Computed properties of ScInAlN3 (Cc)

The starting structure is that of In2AlN3 (Cmc2_1), with half of the In replaced by Sc in one ordered arrangement.

How was it computed?
We optimised the atoms and lattice with plane-wave PBE, keeping the symmetry. We then ran the hybrid HSE06 on the result. For comparison we relaxed it with the machine-learned potential PET-OMAD-S.

Computing times, on virtual CPUs of a shared Intel Xeon (Granite Rapids) server
Method | k-points | One run
PBE | 5×5×5 | 93 s on 1 CPU
r2SCAN | 5×5×5 | 66 s on 1 CPU
HSE06 | 3×3×3 | 5.8 min on 1 CPU
PET-OMAD-S | n/a | under 1 s on 1 CPU
One run is the wall time to compute the 12-atom cell from scratch, at fixed geometry with those k-points, plus any analysis of its bands, orbitals and charges, which differs between methods.

The HSE06 k-mesh misses a band edge, which was reached by a step of 0.10 eV along the PBE bands.

Where are the atoms?
The crystal is monoclinic (Cc). Its primitive cell in extended XYZ format, in Å:
12
Lattice="-5.1363 2.9559 -0.0073 -5.1363 -2.9559 -0.0073 0.0078 0 5.3352" pbc="T T T"
N -6.731 -1.861 0.548
N -3.593 -1.946 0.639
N -3.589 1.946 3.306
N -6.728 1.861 3.215
N -5.089 0.796 0.819
N -5.085 -0.796 3.486
Al -5.122 0.95 2.725
Al -5.126 -0.95 0.057
Sc -3.465 -1.934 2.761
Sc -3.469 1.934 0.093
In -6.802 -1.915 2.751
In -6.806 1.915 0.084

What does the calculation predict?
Property | Method and value
Band gap (eV) | PBE gives 2.31, HSE06 gives 3.39
Formation energy (eV/atom) | PBE gives −0.943, PET-OMAD-S gives −1.079
Volume per atom (Å³) | PBE gives 13.50, PET-OMAD-S gives 13.15
Bulk modulus (GPa) | PBE gives 148, PET-OMAD-S gives 154

In PBE the gap is indirect; the valence edge is mainly N p; the conduction edge is mainly N s, Sc s and N p.

What is known of its stability?
At 0 K, PBE finds no imaginary vibration at the zone centre.